Relaxed structures from a DFT study of W on Al's site in Y3Al5O12 (Ia-3d)

They can include metastable forms and reference structures, such as a clean host or a free molecule. Learned potentials proposed many of the starting structures, and made any amorphous part.

A periodic cell (Al19O48WY12, charge -1, atomic moments summing to 3.4 μB), relaxed in r2SCAN:
80
Lattice="6.0052 6.0052 -6.0052 6.0052 6.0052 6.0052 6.0052 -6.0052 -6.0052" pbc="T T T"
O 11.63 0.611 -10.239
Al 10.517 0.007 -9.011
O 13.202 2.42 -8.631
O 9.4 1.231 -8.402
Al 11.991 3.01 -7.507
O 8.424 3.378 -7.21
O 7.812 -0.369 -6.597
O 6.583 -4.183 -6.394
O 11.375 1.82 -6.355
O 12.651 4.217 -6.427
Al 9.026 -1.492 -6.01
Al 6.026 0.017 -5.987
Al 12.006 0.03 -5.998
Y 9 1.512 -6.006
Al 9.012 4.523 -5.996
Y 15.018 4.504 -6.007
O 6.624 1.788 -5.615
O 10.231 -0.352 -5.404
O 7.777 5.642 -5.428
O 13.862 6.371 -5.439
O 8.385 -2.582 -4.795
O 14.426 2.641 -4.797
O 9.601 3.423 -4.735
Y 6.018 -3 -4.511
Al 5.963 2.987 -4.52
Y 12.021 3.054 -4.493
O 11.881 5.399 -4.353
O 6.371 -0.601 -4.216
O 12.379 0.619 -4.208
O 9.27 7.288 -3.689
O 8.63 1.184 -3.636
O 15.407 4.784 -3.597
O 4.768 2.383 -3.373
O 7.171 3.538 -3.398
O 13.259 8.433 -3.403
Al 3.013 -2.996 -3.005
Al 9.004 -3.001 -3.016
Y 4.501 0.004 -3
Al 7.508 -0.022 -3.01
Y 10.521 -0.002 -3.005
Al 8.92 2.907 -2.974
Al 3.007 2.988 -2.997
Y 13.54 6.016 -3.012
Y 7.5 6.073 -3.015
W 10.539 5.63 -2.89
O 4.782 -2.384 -2.641
O 10.747 2.348 -2.611
O 13.265 3.557 -2.628
O 8.653 -1.214 -2.404
O 2.648 1.205 -2.393
O 9.017 4.637 -2.233
O 6.376 0.601 -1.816
O 5.634 5.427 -1.782
O 11.795 6.739 -1.76
Y 6.006 3.031 -1.512
Al 11.967 3.07 -1.528
Y 12.028 9.001 -1.517
O 8.343 2.539 -1.191
O 3.628 3.373 -1.205
O 9.618 8.645 -1.231
O 4.237 -0.371 -0.598
O 10.252 0.355 -0.618
O 7.761 6.416 -0.569
O 11.395 4.243 -0.324
Al 6.067 0.019 -0.06
Al 12.016 0.013 -0.019
Y 3.017 1.51 0.045
Al 9.056 1.49 0.001
Y 8.943 4.5 0.038
Al 9.015 7.514 -0.018
O 5.43 1.791 0.339
O 6.596 4.234 0.373
O 11.399 10.217 0.354
O 10.226 6.386 0.601
O 9.633 2.638 1.21
Al 6.009 2.991 1.492
O 8.635 4.8 2.403
O 4.798 3.609 2.619
Al 7.508 6.022 3.006
O 6.382 5.401 4.208

A periodic cell (Al19O48WY12, charge -3, atomic moments summing to 1.7 μB), relaxed in r2SCAN:
80
Lattice="6.0052 6.0052 -6.0052 6.0052 6.0052 6.0052 6.0052 -6.0052 -6.0052" pbc="T T T"
O 11.6 0.593 -10.222
Al 9.007 -3.002 -8.963
Al 10.482 0.002 -8.99
Al 9.005 3.036 -8.952
O 13.171 2.432 -8.656
O 9.363 1.231 -8.387
Al 11.971 2.983 -7.537
O 8.476 3.439 -7.126
O 7.8 -0.375 -6.584
O 12.73 4.176 -6.537
O 6.559 -4.207 -6.366
O 11.407 1.774 -6.391
Al 9.015 -1.501 -6.017
Al 6.009 0.028 -5.989
Y 8.983 1.536 -6.029
Y 14.989 4.516 -5.942
Al 9.15 4.63 -5.775
O 6.649 1.809 -5.542
O 7.679 5.627 -5.512
O 13.813 6.411 -5.467
O 10.229 -0.363 -5.41
O 8.352 -2.549 -4.792
O 14.422 2.615 -4.768
O 9.674 3.253 -4.743
Y 6.006 -3.022 -4.506
Y 12.067 2.941 -4.508
Al 5.999 3.031 -4.482
O 11.953 5.111 -4.491
O 6.36 -0.589 -4.21
O 12.389 0.564 -4.226
O 8.648 1.213 -3.595
O 15.364 4.785 -3.588
O 9.165 7.432 -3.596
W 10.47 5.934 -3.507
O 4.788 2.42 -3.352
O 7.23 3.595 -3.371
O 13.249 8.478 -3.335
Y 7.574 5.978 -3.059
Al 8.936 -2.912 -2.98
Y 4.492 0.014 -3.009
Al 7.507 0.019 -3.03
Y 10.505 -0.007 -3.022
Al 9.028 2.987 -2.972
Y 13.368 6.03 -2.966
O 4.774 -2.417 -2.672
O 10.811 2.351 -2.6
O 13.252 3.563 -2.582
O 8.637 -1.171 -2.409
O 2.622 1.214 -2.402
O 9.335 4.72 -2.233
O 6.403 0.658 -1.825
O 5.621 5.375 -1.785
O 11.711 6.753 -1.631
Y 6.016 3.002 -1.485
Al 11.998 3.03 -1.489
Y 11.992 8.953 -1.474
O 8.388 2.602 -1.214
O 3.656 3.353 -1.181
O 9.569 8.697 -1.199
O 4.307 -0.435 -0.806
O 10.216 0.361 -0.609
O 7.774 6.393 -0.577
O 11.412 4.236 -0.341
Al 6.069 -0.067 -0.134
Al 11.977 0.003 -0.024
Al 9.03 1.514 -0.003
Y 9.017 4.517 -0.033
Al 6 5.99 -0.018
Al 9.008 7.517 -0.018
Y 3.032 1.44 0.12
O 5.415 1.704 0.44
O 6.58 4.181 0.383
O 11.364 10.21 0.378
O 10.209 6.397 0.623
O 9.602 2.648 1.209
Al 5.99 2.967 1.545
O 8.638 4.8 2.414
O 4.767 3.631 2.633
Al 7.503 5.994 3.027
O 6.327 5.408 4.193

A periodic cell (Al19O48WY12, charge -2, atomic moments summing to 0.8 μB), relaxed in r2SCAN:
80
Lattice="6.0052 6.0052 -6.0052 6.0052 6.0052 6.0052 6.0052 -6.0052 -6.0052" pbc="T T T"
O 11.636 0.627 -10.244
Al 10.52 0.008 -9.022
O 13.244 2.413 -8.644
O 9.387 1.221 -8.415
Al 12.017 2.991 -7.522
O 8.431 3.375 -7.225
O 7.812 -0.39 -6.579
O 6.587 -4.181 -6.399
O 11.378 1.817 -6.37
O 12.636 4.213 -6.427
Al 6.01 -5.998 -6.008
Al 9.032 -1.504 -6.013
Al 6.043 0.042 -5.969
Al 12.004 0.03 -5.997
Y 8.999 1.494 -6.038
Al 9.016 4.508 -5.994
Y 15.008 4.491 -6.004
O 6.669 1.8 -5.569
O 10.233 -0.361 -5.407
O 7.777 5.624 -5.446
O 13.837 6.355 -5.43
O 8.396 -2.595 -4.795
O 14.454 2.624 -4.831
O 9.593 3.375 -4.76
Y 6.034 -3.008 -4.527
Al 5.975 2.999 -4.511
Y 11.969 3.102 -4.508
O 11.747 5.434 -4.343
O 6.379 -0.64 -4.235
O 12.367 0.62 -4.206
O 9.417 7.296 -3.784
O 8.631 1.161 -3.635
O 15.398 4.785 -3.607
O 4.781 2.399 -3.365
O 7.191 3.542 -3.403
O 13.257 8.431 -3.423
Y 4.501 -0.001 -3.01
Al 7.504 -0.041 -3.016
Y 10.522 -0.006 -3.01
Al 8.925 2.879 -2.983
Y 7.596 6.03 -2.996
Y 13.451 5.983 -3.027
O 4.803 -2.411 -2.656
O 13.244 3.548 -2.668
W 10.439 5.799 -2.696
O 10.749 2.338 -2.621
O 8.655 -1.222 -2.409
O 2.646 1.21 -2.419
O 9.086 4.534 -2.208
O 6.368 0.568 -1.826
O 5.631 5.421 -1.786
O 11.843 6.811 -1.659
Al 11.985 3.023 -1.554
Y 6.02 3.057 -1.516
Y 12.05 9.014 -1.516
O 8.314 2.494 -1.197
O 3.605 3.372 -1.223
O 9.64 8.665 -1.25
O 4.222 -0.383 -0.628
O 10.245 0.353 -0.609
O 11.381 4.304 -0.498
O 7.743 6.417 -0.533
Al 9.056 7.484 -0.065
Al 6.036 0.019 -0.048
Y 3.025 1.497 0.03
Al 9.035 1.478 0.011
Y 8.949 4.514 0.006
O 5.441 1.806 0.302
O 6.594 4.239 0.378
O 11.402 10.218 0.358
O 10.257 6.405 0.676
O 9.651 2.641 1.19
Al 6.008 2.987 1.479
O 8.636 4.79 2.414
O 4.814 3.628 2.612
Al 3.034 2.999 2.97
Al 9.022 2.993 2.984
Al 7.508 6.022 2.991
Al 9.015 8.995 2.977
O 6.387 5.421 4.212

A periodic cell (Al19O48WY12, charge -2, atomic moments summing to 2.6 μB), relaxed in r2SCAN:
80
Lattice="6.0052 6.0052 -6.0052 6.0052 6.0052 6.0052 6.0052 -6.0052 -6.0052" pbc="T T T"
O 11.644 0.617 -10.245
Al 10.529 0.015 -9.015
Al 9.016 2.995 -9.007
O 13.201 2.424 -8.62
O 9.401 1.224 -8.392
Al 11.991 3.01 -7.495
O 8.425 3.377 -7.206
O 7.809 -0.372 -6.586
O 6.547 -4.137 -6.435
O 12.643 4.23 -6.426
O 11.363 1.829 -6.343
Al 9.031 -1.488 -6.018
Al 6.021 0.023 -5.967
Al 12.014 0.047 -5.994
Y 9.005 1.511 -6.004
Al 9.008 4.53 -5.994
Y 15.016 4.498 -6.011
O 6.631 1.792 -5.609
O 7.764 5.651 -5.458
O 10.237 -0.352 -5.41
O 13.862 6.363 -5.441
O 8.378 -2.558 -4.802
O 14.449 2.647 -4.809
O 9.586 3.433 -4.726
Y 6.025 -3.015 -4.533
Al 5.97 2.994 -4.521
Y 11.986 3.133 -4.442
O 11.858 5.464 -4.365
O 6.372 -0.599 -4.207
O 12.39 0.612 -4.214
O 9.228 7.302 -3.752
O 8.614 1.176 -3.651
O 15.432 4.784 -3.604
O 4.785 2.383 -3.37
O 7.179 3.544 -3.402
O 13.253 8.428 -3.4
Y 4.508 -0.011 -2.994
Al 7.509 -0.028 -3.006
Y 10.524 -0.003 -3.016
Al 8.931 2.886 -2.963
Al 3.031 2.976 -3.01
Y 13.532 5.968 -3
Y 7.543 6.07 -3.031
W 10.584 5.537 -2.817
O 4.781 -2.393 -2.638
O 10.714 2.235 -2.593
O 13.331 3.516 -2.629
O 8.654 -1.218 -2.405
O 2.672 1.191 -2.401
O 9.012 4.603 -2.203
O 6.378 0.601 -1.816
O 5.649 5.44 -1.784
O 11.791 6.729 -1.728
Al 11.892 3.197 -1.606
Y 6.013 3.047 -1.515
Y 12.019 8.986 -1.52
O 8.33 2.521 -1.181
O 3.649 3.381 -1.207
O 9.619 8.638 -1.247
O 4.233 -0.369 -0.604
O 10.245 0.337 -0.606
O 7.768 6.416 -0.568
O 11.357 4.261 -0.259
Al 6.066 0.036 -0.062
Al 12.012 0.04 -0.041
Y 3.001 1.524 0.032
Al 9.057 1.479 0.006
Al 9.02 7.515 -0.025
Y 8.949 4.499 0.055
O 5.431 1.806 0.317
O 11.406 10.213 0.345
O 6.598 4.237 0.376
O 10.222 6.403 0.629
O 9.625 2.623 1.22
Al 6.011 2.985 1.487
O 8.634 4.79 2.413
O 4.797 3.593 2.611
Al 2.996 2.993 2.973
Al 7.51 6.028 3.003
O 6.382 5.399 4.2

A periodic cell (Al19O48WY12, atomic moments summing to 2.6 μB), relaxed in r2SCAN:
80
Lattice="6.0052 6.0052 -6.0052 6.0052 6.0052 6.0052 6.0052 -6.0052 -6.0052" pbc="T T T"
O 11.61 0.599 -10.243
Al 10.51 0 -9.009
O 13.179 2.435 -8.632
O 9.408 1.233 -8.41
Al 11.975 3.019 -7.502
O 8.417 3.371 -7.221
O 7.84 -0.377 -6.573
O 6.596 -4.217 -6.375
O 11.385 1.803 -6.362
O 12.633 4.217 -6.399
Al 9.044 -1.508 -5.99
Al 6.055 -0.001 -5.973
Al 12.004 0.011 -5.992
Y 9.015 1.504 -5.999
Al 9.006 4.504 -5.998
Y 15.018 4.502 -6.013
O 6.628 1.788 -5.614
O 10.242 -0.365 -5.376
O 7.762 5.613 -5.43
O 13.846 6.382 -5.439
O 8.388 -2.611 -4.791
O 14.423 2.634 -4.791
O 9.607 3.395 -4.763
Y 6.001 -2.997 -4.504
Al 5.97 2.987 -4.51
Y 12.043 3.001 -4.5
O 11.878 5.341 -4.25
O 6.374 -0.607 -4.21
O 12.379 0.619 -4.205
O 9.141 7.249 -3.668
O 8.642 1.206 -3.611
O 15.413 4.772 -3.602
O 4.772 2.372 -3.369
O 7.174 3.57 -3.38
O 13.256 8.431 -3.396
Al 8.959 -2.971 -3.002
Y 4.502 0 -3.003
Al 7.508 0 -3.003
Y 10.514 0 -3.004
Al 3.01 2.988 -2.993
Al 8.959 2.97 -3.005
Y 7.421 6.006 -3.004
W 10.511 6.005 -3.004
Y 13.596 6.005 -3.004
O 4.772 -2.372 -2.638
O 10.779 2.433 -2.629
O 13.256 3.579 -2.611
O 8.642 -1.206 -2.396
O 2.635 1.201 -2.386
O 9.14 4.761 -2.338
O 6.374 0.608 -1.797
O 5.605 5.406 -1.769
O 11.878 6.669 -1.757
Y 6.001 2.996 -1.5
Al 12.012 3.012 -1.503
Y 12.043 9.009 -1.509
O 8.387 2.611 -1.216
O 3.628 3.358 -1.201
O 9.607 8.615 -1.244
O 4.235 -0.375 -0.573
O 10.242 0.365 -0.631
O 7.762 6.397 -0.577
O 11.411 4.245 -0.391
Al 6.055 0.001 -0.034
Y 2.972 1.494 -0.003
Al 9.044 1.507 -0.017
Y 8.976 4.511 0.001
Al 9.006 7.506 -0.009
O 5.406 1.76 0.39
O 6.596 4.217 0.368
O 11.385 10.207 0.355
O 10.24 6.38 0.571
O 9.633 2.647 1.199
Al 6.007 2.994 1.501
O 8.64 4.804 2.384
O 4.774 3.573 2.628
Al 9.015 3.017 2.991
Al 7.507 6.005 3.002
O 6.374 5.386 4.203
Al 5.999 5.994 5.989

A periodic cell (Al19O48WY12, charge +2, atomic moments summing to 0.9 μB), relaxed in r2SCAN:
80
Lattice="6.0052 6.0052 -6.0052 6.0052 6.0052 6.0052 6.0052 -6.0052 -6.0052" pbc="T T T"
O 11.626 0.619 -10.223
Al 10.512 0.001 -9.007
Al 9.021 3.003 -8.995
O 13.222 2.406 -8.65
O 9.401 1.218 -8.387
Al 12.003 3.01 -7.51
O 8.418 3.377 -7.211
O 7.805 -0.357 -6.598
O 6.604 -4.21 -6.382
O 11.411 1.781 -6.383
O 12.61 4.222 -6.37
Al 9.025 -1.495 -5.998
Y 9.022 1.51 -5.998
Al 9.009 4.516 -5.999
Y 15.03 4.499 -6.011
Al 6.049 -0.019 -5.916
O 6.605 1.786 -5.636
O 10.234 -0.364 -5.388
O 7.791 5.647 -5.385
O 13.809 6.365 -5.41
O 8.416 -2.637 -4.789
O 14.423 2.632 -4.798
O 9.622 3.417 -4.753
Y 5.996 -2.999 -4.515
Y 12.064 2.919 -4.517
Al 5.999 2.998 -4.497
O 6.381 -0.626 -4.194
O 12.389 0.605 -4.218
O 11.733 5.378 -4.236
O 9.288 7.229 -3.664
O 8.642 1.199 -3.628
O 15.406 4.79 -3.621
O 4.789 2.391 -3.366
O 7.22 3.603 -3.359
O 13.228 8.382 -3.356
Al 8.973 -2.918 -2.988
Y 4.497 0.001 -3.003
Al 7.512 0.002 -3.002
Y 10.521 0.002 -3
Al 8.975 2.921 -3.016
Al 3.016 3.004 -3.013
Y 7.379 6.005 -3.001
W 10.511 6.01 -3.001
Y 13.652 6.005 -3.001
O 4.789 -2.388 -2.637
O 10.791 2.424 -2.647
O 13.23 3.63 -2.645
O 8.641 -1.196 -2.375
O 2.63 1.221 -2.404
O 9.292 4.786 -2.342
O 6.381 0.629 -1.808
O 5.62 5.39 -1.785
O 11.735 6.635 -1.763
Y 5.997 3.003 -1.493
Al 12.016 3.011 -1.51
Y 12.065 9.097 -1.48
O 9.622 8.594 -1.252
O 8.417 2.64 -1.214
O 3.609 3.386 -1.225
O 4.229 -0.353 -0.584
O 10.233 0.367 -0.613
O 7.791 6.366 -0.618
O 11.403 4.249 -0.403
Al 6.048 0.022 -0.088
Y 2.952 1.518 -0.094
Al 12.006 0.01 -0.001
Al 9.024 1.498 -0.005
Al 6 5.998 0.003
Al 9.009 7.498 -0.004
Y 8.959 4.49 0.095
O 5.398 1.76 0.404
O 6.603 4.213 0.379
O 11.41 10.233 0.382
O 10.234 6.361 0.586
O 9.612 2.621 1.229
Al 6.011 2.997 1.512
O 8.634 4.786 2.406
O 4.786 3.583 2.65
Al 7.51 6.006 3.003
O 6.384 5.404 4.22

A periodic cell (Al39O96WY24, charge +3), relaxed in r2SCAN:
160
Lattice="0 0 -12.0104 0 12.0104 0 12.0104 0 0" pbc="T T T"
Al 8.932 1.546 -11.97
Y 3.149 1.552 -11.992
Al 2.997 4.515 -12.008
Y 8.994 4.524 -12.004
O 0.6 7.786 -11.651
O 5.41 1.794 -11.64
O 6.623 4.221 -11.644
O 11.46 10.219 -11.626
O 1.791 11.627 -11.46
O 7.786 0.359 -11.411
O 4.215 5.634 -11.4
O 10.233 6.375 -11.409
O 9.655 2.617 -10.788
O 2.37 3.361 -10.811
O 8.395 8.636 -10.808
O 3.61 9.379 -10.797
Al 6.017 3.019 -10.505
Y 0.017 3.15 -10.459
Al 0.04 8.932 -10.465
Y 5.996 8.982 -10.494
O 11.627 0.55 -10.219
O 0.369 5.41 -10.216
O 6.372 6.611 -10.224
O 5.636 11.41 -10.232
O 9.393 10.789 -9.654
O 3.36 1.199 -9.639
O 8.644 4.787 -9.617
O 2.62 7.235 -9.616
O 7.235 2.394 -9.39
O 4.781 3.595 -9.386
O 10.797 8.4 -9.378
O 1.222 9.654 -9.393
Al 4.515 0.002 -9.013
Al 3.006 3.007 -9.004
Al 9.006 3.011 -9
Al 1.505 6.017 -8.992
Y 4.505 6.006 -9
Al 7.502 6 -9.009
Y 10.494 6.015 -8.982
Al 3.01 9.007 -8.999
Al 8.999 9.001 -9.006
Y 7.487 12.004 -8.994
Y 1.551 0.018 -8.861
Al 10.465 11.97 -8.931
O 1.199 2.371 -8.65
O 10.808 3.616 -8.635
O 4.788 8.411 -8.635
O 7.224 9.617 -8.644
O 9.378 1.213 -8.4
O 2.624 4.782 -8.416
O 8.635 7.222 -8.41
O 3.374 10.809 -8.395
O 5.634 0.61 -7.796
O 6.372 5.393 -7.795
O 0.366 6.623 -7.79
O 11.651 11.41 -7.786
Al 0.002 2.998 -7.495
Y 6.005 3.01 -7.505
Y 0.006 8.994 -7.487
Al 6.011 9.009 -7.502
O 3.594 2.624 -7.229
O 8.41 3.375 -7.222
O 2.393 8.644 -7.224
O 9.617 9.39 -7.234
O 1.794 0.37 -6.6
O 10.224 5.638 -6.61
O 4.215 6.373 -6.617
O 7.79 11.644 -6.623
O 11.409 1.778 -6.374
O 0.609 4.215 -6.377
O 6.618 7.795 -6.373
O 5.4 10.225 -6.372
Al 0 0 -6.005
Al 6.005 0 -6.005
Al 3.018 1.506 -5.993
Y 8.982 1.517 -6.014
Y 3.01 4.506 -6.005
Al 9.008 4.508 -5.999
Al 0 6.005 -6.005
Al 6.005 6.005 -6.005
Al 3.001 7.503 -6.011
Y 9 7.505 -6.005
Y 3.028 10.494 -5.996
Al 8.992 10.505 -6.016
O 6.61 1.786 -5.638
O 5.392 4.216 -5.637
O 11.401 7.796 -5.633
O 0.601 10.233 -5.636
O 4.22 0.367 -5.387
O 7.794 5.637 -5.392
O 1.786 6.372 -5.4
O 10.216 11.641 -5.41
O 2.393 2.62 -4.775
O 9.617 3.367 -4.786
O 3.6 8.636 -4.788
O 8.416 9.387 -4.781
Al 5.999 3.002 -4.508
Y 12.004 3.017 -4.523
Y 6.005 9.001 -4.505
Al 12.008 9.013 -4.515
O 0.359 0.6 -4.224
O 11.644 5.387 -4.22
O 5.638 6.618 -4.215
O 6.376 11.401 -4.214
O 8.636 1.202 -3.615
O 3.374 4.788 -3.6
O 9.386 7.229 -3.594
O 2.632 10.797 -3.61
O 4.786 2.393 -3.366
O 7.222 3.6 -3.375
O 1.202 8.395 -3.375
O 10.811 9.64 -3.36
Al 1.545 0.041 -3.078
Y 10.459 11.993 -3.149
Y 4.523 0.007 -3.016
Al 3.011 3.01 -3.004
Al 9 3.004 -3.011
Y 1.516 5.996 -3.028
Al 4.507 6.011 -3.001
Y 7.505 6.005 -3.01
Al 10.505 5.994 -3.018
Al 3.004 9 -3.009
Al 9.004 9.004 -3.006
Al 7.495 12.009 -2.997
O 10.788 2.356 -2.617
O 1.213 3.61 -2.632
O 7.229 8.416 -2.624
O 4.775 9.617 -2.62
O 2.617 1.222 -2.356
O 9.389 4.776 -2.394
O 3.366 7.224 -2.393
O 8.65 10.812 -2.37
O 6.374 0.601 -1.777
O 5.638 5.4 -1.786
O 11.64 6.601 -1.794
O 0.383 11.46 -1.791
Y 11.993 8.861 -1.551
Y 6.014 3.028 -1.516
Al 11.97 3.079 -1.545
Al 5.993 8.992 -1.505
O 8.4 2.632 -1.213
O 3.615 3.375 -1.202
O 9.64 8.65 -1.199
O 2.355 9.394 -1.222
O 1.777 5.636 -0.601
O 7.795 6.377 -0.609
O 4.225 11.652 -0.599
O 10.219 0.384 -0.55
O 0.55 1.792 -0.384
O 11.41 4.225 -0.359
O 5.387 7.79 -0.366
O 6.601 10.216 -0.37
W 0 0 0
Al 6.005 0 0
Al 0 6.005 0
Al 6.005 6.005 0
Y 3.016 7.487 -0.006
Al 9.013 7.495 -0.002
Al 3.079 10.465 -0.04
Y 8.861 10.459 -0.017

A periodic cell (Al39O96WY24, charge +1, atomic moments summing to 1.9 μB), relaxed in r2SCAN:
160
Lattice="0 0 -12.0104 0 12.0104 0 12.0104 0 0" pbc="T T T"
Y 3.09 1.529 -11.99
Al 8.944 1.526 -11.99
Y 9.003 4.515 -12.005
O 5.403 1.795 -11.641
O 6.613 4.221 -11.642
O 0.614 7.779 -11.647
O 11.373 10.144 -11.632
O 7.773 0.363 -11.396
O 4.219 5.636 -11.405
O 10.227 6.38 -11.403
O 1.864 11.627 -11.371
O 9.613 2.629 -10.793
O 2.404 3.377 -10.791
O 8.403 8.64 -10.799
O 3.623 9.367 -10.797
Al 6.009 3.015 -10.505
Y 0.015 3.07 -10.476
Al 0.009 8.945 -10.482
Y 5.999 8.991 -10.5
O 0.369 5.405 -10.216
O 6.374 6.612 -10.222
O 5.628 11.403 -10.228
O 11.637 0.692 -10.092
O 3.377 1.223 -9.609
O 8.639 4.791 -9.613
O 2.629 7.226 -9.615
O 9.389 10.803 -9.62
O 7.221 2.398 -9.381
O 4.792 3.614 -9.377
O 10.792 8.385 -9.362
O 1.211 9.621 -9.387
Al 4.507 0.001 -9.007
Al 3.013 3.016 -8.998
Al 9.002 3.006 -9.001
Al 1.505 6.011 -8.999
Y 4.505 6.01 -8.999
Al 7.504 6.004 -9.006
Y 10.501 6.008 -8.99
Al 3.002 9.009 -9.007
Al 9.006 9.008 -9.004
Y 7.494 12.006 -8.998
Y 1.516 0.03 -8.926
Al 10.487 12.009 -8.941
O 1.232 2.419 -8.623
O 10.796 3.611 -8.633
O 4.789 8.406 -8.635
O 7.221 9.616 -8.642
O 9.352 1.217 -8.376
O 2.638 4.798 -8.399
O 8.634 7.222 -8.403
O 3.37 10.8 -8.403
O 5.636 0.605 -7.793
O 6.374 5.4 -7.792
O 0.37 6.612 -7.79
O 11.64 11.387 -7.765
Al 0.001 3.008 -7.5
Y 6.006 3.011 -7.504
Y 0.004 9.005 -7.493
Al 6.008 9.009 -7.505
O 3.617 2.636 -7.218
O 8.4 3.378 -7.218
O 2.395 8.641 -7.222
O 9.611 9.381 -7.222
O 1.795 0.371 -6.61
O 10.222 5.636 -6.609
O 4.219 6.376 -6.611
O 7.788 11.639 -6.61
O 11.401 1.784 -6.385
O 0.607 4.22 -6.371
O 6.611 7.792 -6.377
O 5.401 10.223 -6.374
Al 0 0 -6.005
Al 6.005 0 -6.005
Al 3.014 1.506 -6.004
Y 8.99 1.509 -6.007
Y 3.011 4.506 -6.004
Al 9.008 4.505 -6
Al 0 6.005 -6.005
Al 6.005 6.005 -6.005
Al 3.003 7.506 -6.01
Y 9 7.504 -6.007
Y 3.02 10.501 -6.004
Al 8.997 10.504 -6.007
O 6.61 1.787 -5.636
O 5.4 4.218 -5.634
O 11.404 7.79 -5.639
O 0.61 10.227 -5.625
O 4.223 0.372 -5.4
O 7.792 5.634 -5.399
O 1.789 6.374 -5.401
O 10.216 11.639 -5.4
O 2.4 2.629 -4.788
O 9.616 3.369 -4.788
O 3.611 8.632 -4.793
O 8.394 9.374 -4.792
Al 6.002 3.001 -4.505
Y 12.007 3.006 -4.517
Al -0.001 9.002 -4.511
Y 6.004 9 -4.506
O 0.371 0.623 -4.245
O 11.642 5.398 -4.221
O 5.637 6.61 -4.218
O 6.375 11.405 -4.218
O 8.641 1.211 -3.608
O 3.377 4.788 -3.607
O 9.373 7.212 -3.612
O 2.658 10.793 -3.634
O 4.79 2.394 -3.368
O 7.222 3.604 -3.376
O 1.215 8.399 -3.377
O 10.78 9.591 -3.388
Al 1.524 0.001 -3.07
Y 10.495 11.98 -3.084
Y 4.517 0.004 -3.013
Al 7.504 -0.001 -3.003
Al 3.005 3.002 -3.007
Al 9.009 3.001 -3.004
Y 1.51 6.002 -3.021
Al 4.507 6.006 -3.004
Y 7.506 6 -3.011
Al 10.506 5.999 -3.012
Al 3.009 9.004 -3.009
Al 8.998 8.994 -3.013
O 10.8 2.389 -2.624
O 1.219 3.625 -2.649
O 7.219 8.396 -2.633
O 4.79 9.612 -2.629
O 2.622 1.207 -2.391
O 9.382 4.784 -2.396
O 3.372 7.22 -2.398
O 8.634 10.787 -2.401
O 0.373 11.318 -1.918
O 6.383 0.607 -1.783
O 5.637 5.398 -1.788
O 11.642 6.605 -1.795
Y 6.012 3.019 -1.51
Al 12.001 3.065 -1.528
Y 11.996 8.94 -1.534
Al 6.002 8.995 -1.505
O 8.388 2.643 -1.214
O 3.608 3.37 -1.211
O 9.607 8.633 -1.22
O 2.398 9.381 -1.218
O 10.146 0.384 -0.639
O 1.784 5.63 -0.608
O 7.792 6.374 -0.605
O 4.238 11.647 -0.615
O 0.638 1.866 -0.379
O 11.397 4.231 -0.363
O 5.398 7.789 -0.369
O 6.608 10.215 -0.37
W 0 0 0
Al 6.005 0 0
Al 3.003 4.51 0.001
Al 0 6.005 0
Al 6.005 6.005 0
Y 3.008 7.495 -0.005
Al 9.008 7.5 -0.001
Al 3.066 10.484 -0.021
Y 8.92 10.481 -0.02
